Relaxed structures: TiNb

In TiNb, every Nb atom was replaced by Zr, Mo or W. Each began in the structure of TiNb, and the atoms and the lattice relaxed within its symmetry.

TiNb (I4/mmm), relaxed in SG4 (VASP):
{"group": "I4/mmm", "cell": {"a": 4.601, "c": 12.86}, "sites": [["Nb", "4c", 0, 0.5, 0], ["Nb", "4e", 0, 0, 0.3753], ["Ti", "4d", 0, 0.5, 0.25], ["Ti", "4e", 0, 0, 0.1201]]}

TiNb (I4/mmm), relaxed in HSE06 (our DFT code):
{"group": "I4/mmm", "cell": {"a": 4.626, "c": 13.062}, "sites": [["Nb", "4c", 0, 0.5, 0], ["Nb", "4e", 0, 0, 0.3788], ["Ti", "4d", 0, 0.5, 0.25], ["Ti", "4e", 0, 0, 0.1185]]}

TiNb (I4/mmm), relaxed in HISS (our DFT code):
{"group": "I4/mmm", "cell": {"a": 4.621, "c": 13.109}, "sites": [["Nb", "4c", 0, 0.5, 0], ["Nb", "4e", 0, 0, 0.3794], ["Ti", "4d", 0, 0.5, 0.25], ["Ti", "4e", 0, 0, 0.1189]]}

TiZr (I4/mmm), unstable to distortion according to a learned potential, relaxed in r2SCAN (our DFT code) (doubtful):
{"group": "I4/mmm", "cell": {"a": 4.955, "c": 13.084}, "sites": [["Ti", "4d", 0, 0.5, 0.25], ["Ti", "4e", 0, 0, 0.128], ["Zr", "4c", 0, 0.5, 0], ["Zr", "4e", 0, 0, 0.3488]]}

TiZr (I4/mmm), unstable to distortion according to a learned potential, relaxed in PBEsol (our DFT code):
{"group": "I4/mmm", "cell": {"a": 4.915, "c": 12.781}, "sites": [["Ti", "4d", 0, 0.5, 0.25], ["Ti", "4e", 0, 0, 0.1281], ["Zr", "4c", 0, 0.5, 0], ["Zr", "4e", 0, 0, 0.3508]]}

TiZr (I4/mmm), unstable to distortion according to a learned potential, relaxed in SG4 (VASP):
{"group": "I4/mmm", "cell": {"a": 4.923, "c": 12.819}, "sites": [["Ti", "4d", 0, 0.5, 0.25], ["Ti", "4e", 0, 0, 0.1287], ["Zr", "4c", 0, 0.5, 0], ["Zr", "4e", 0, 0, 0.3512]]}

TiZr (I4/mmm), unstable to distortion according to a learned potential, relaxed in r2SCAN+SOC (our DFT code):
{"group": "I4/mmm", "cell": {"a": 4.955, "c": 13.084}, "sites": [["Ti", "4d", 0, 0.5, 0.25], ["Ti", "4e", 0, 0, 0.128], ["Zr", "4c", 0, 0.5, 0], ["Zr", "4e", 0, 0, 0.3489]]}

TiZr (I4/mmm), unstable to distortion according to a learned potential, relaxed in HSE06 (our DFT code):
{"group": "I4/mmm", "cell": {"a": 4.943, "c": 13.137}, "sites": [["Ti", "4d", 0, 0.5, 0.25], ["Ti", "4e", 0, 0, 0.1301], ["Zr", "4c", 0, 0.5, 0], ["Zr", "4e", 0, 0, 0.3489]]}

TiZr (I4/mmm), unstable to distortion according to a learned potential, relaxed in HISS (our DFT code):
{"group": "I4/mmm", "cell": {"a": 4.915, "c": 13.502}, "sites": [["Ti", "4d", 0, 0.5, 0.25], ["Ti", "4e", 0, 0, 0.136], ["Zr", "4c", 0, 0.5, 0], ["Zr", "4e", 0, 0, 0.3506]]}

TiMo (I4/mmm), relaxed in r2SCAN (our DFT code):
{"group": "I4/mmm", "cell": {"a": 4.473, "c": 12.748}, "sites": [["Mo", "4c", 0, 0.5, 0], ["Mo", "4e", 0, 0, 0.3771], ["Ti", "4d", 0, 0.5, 0.25], ["Ti", "4e", 0, 0, 0.1146]]}

TiMo (I4/mmm), relaxed in PBEsol (our DFT code):
{"group": "I4/mmm", "cell": {"a": 4.433, "c": 12.633}, "sites": [["Mo", "4c", 0, 0.5, 0], ["Mo", "4e", 0, 0, 0.3762], ["Ti", "4d", 0, 0.5, 0.25], ["Ti", "4e", 0, 0, 0.1154]]}

TiMo (I4/mmm), relaxed in SG4 (VASP):
{"group": "I4/mmm", "cell": {"a": 4.438, "c": 12.642}, "sites": [["Mo", "4c", 0, 0.5, 0], ["Mo", "4e", 0, 0, 0.3765], ["Ti", "4d", 0, 0.5, 0.25], ["Ti", "4e", 0, 0, 0.1155]]}

TiMo (I4/mmm), relaxed in r2SCAN+SOC (our DFT code):
{"group": "I4/mmm", "cell": {"a": 4.473, "c": 12.753}, "sites": [["Mo", "4c", 0, 0.5, 0], ["Mo", "4e", 0, 0, 0.3771], ["Ti", "4d", 0, 0.5, 0.25], ["Ti", "4e", 0, 0, 0.1146]]}

TiMo (I4/mmm), relaxed in HSE06 (our DFT code):
{"group": "I4/mmm", "cell": {"a": 4.454, "c": 12.74}, "sites": [["Mo", "4c", 0, 0.5, 0], ["Mo", "4e", 0, 0, 0.378], ["Ti", "4d", 0, 0.5, 0.25], ["Ti", "4e", 0, 0, 0.1132]]}

TiMo (I4/mmm), relaxed in HISS (our DFT code):
{"group": "I4/mmm", "cell": {"a": 4.452, "c": 12.719}, "sites": [["Mo", "4c", 0, 0.5, 0], ["Mo", "4e", 0, 0, 0.3787], ["Ti", "4d", 0, 0.5, 0.25], ["Ti", "4e", 0, 0, 0.1129]]}

TiW (I4/mmm), relaxed in SG4 (VASP):
{"group": "I4/mmm", "cell": {"a": 4.466, "c": 12.691}, "sites": [["Ti", "4d", 0, 0.5, 0.25], ["Ti", "4e", 0, 0, 0.1184], ["W", "4c", 0, 0.5, 0], ["W", "4e", 0, 0, 0.3774]]}

TiW (I4/mmm), relaxed in r2SCAN+SOC (our DFT code):
{"group": "I4/mmm", "cell": {"a": 4.495, "c": 12.786}, "sites": [["Ti", "4d", 0, 0.5, 0.25], ["Ti", "4e", 0, 0, 0.1176], ["W", "4c", 0, 0.5, 0], ["W", "4e", 0, 0, 0.3786]]}

TiW (I4/mmm), relaxed in HSE06 (our DFT code):
{"group": "I4/mmm", "cell": {"a": 4.506, "c": 12.671}, "sites": [["Ti", "4d", 0, 0.5, 0.25], ["Ti", "4e", 0, 0, 0.1156], ["W", "4c", 0, 0.5, 0], ["W", "4e", 0, 0, 0.3783]]}

TiW (I4/mmm), relaxed in HISS (our DFT code):
{"group": "I4/mmm", "cell": {"a": 4.507, "c": 12.647}, "sites": [["Ti", "4d", 0, 0.5, 0.25], ["Ti", "4e", 0, 0, 0.1155], ["W", "4c", 0, 0.5, 0], ["W", "4e", 0, 0, 0.379]]}

TiMo (I4/mmm), held on the lattice of TiNb, relaxed in r2SCAN (our DFT code):
{"group": "I4/mmm", "cell": {"a": 4.652, "c": 12.973}, "sites": [["Mo", "4c", 0, 0.5, 0], ["Mo", "4e", 0, 0, 0.3789], ["Ti", "4d", 0, 0.5, 0.25], ["Ti", "4e", 0, 0, 0.1126]]}

TiMo (I4/mmm), held on the lattice of TiNb, relaxed in PBEsol (our DFT code):
{"group": "I4/mmm", "cell": {"a": 4.6, "c": 12.845}, "sites": [["Mo", "4c", 0, 0.5, 0], ["Mo", "4e", 0, 0, 0.3781], ["Ti", "4d", 0, 0.5, 0.25], ["Ti", "4e", 0, 0, 0.1136]]}

TiMo (I4/mmm), held on the lattice of TiNb, relaxed in SG4 (VASP):
{"group": "I4/mmm", "cell": {"a": 4.602, "c": 12.859}, "sites": [["Mo", "4c", 0, 0.5, 0], ["Mo", "4e", 0, 0, 0.3784], ["Ti", "4d", 0, 0.5, 0.25], ["Ti", "4e", 0, 0, 0.1137]]}

TiMo (I4/mmm), held on the lattice of TiNb, relaxed in r2SCAN+SOC (our DFT code):
{"group": "I4/mmm", "cell": {"a": 4.653, "c": 12.973}, "sites": [["Mo", "4c", 0, 0.5, 0], ["Mo", "4e", 0, 0, 0.3789], ["Ti", "4d", 0, 0.5, 0.25], ["Ti", "4e", 0, 0, 0.1126]]}

TiMo (I4/mmm), held on the lattice of TiNb, relaxed in HSE06 (our DFT code):
{"group": "I4/mmm", "cell": {"a": 4.627, "c": 13.059}, "sites": [["Mo", "4c", 0, 0.5, 0], ["Mo", "4e", 0, 0, 0.3802], ["Ti", "4d", 0, 0.5, 0.25], ["Ti", "4e", 0, 0, 0.1107]]}

TiMo (I4/mmm), held on the lattice of TiNb, relaxed in HISS (our DFT code):
{"group": "I4/mmm", "cell": {"a": 4.623, "c": 13.101}, "sites": [["Mo", "4c", 0, 0.5, 0], ["Mo", "4e", 0, 0, 0.3817], ["Ti", "4d", 0, 0.5, 0.25], ["Ti", "4e", 0, 0, 0.1102]]}
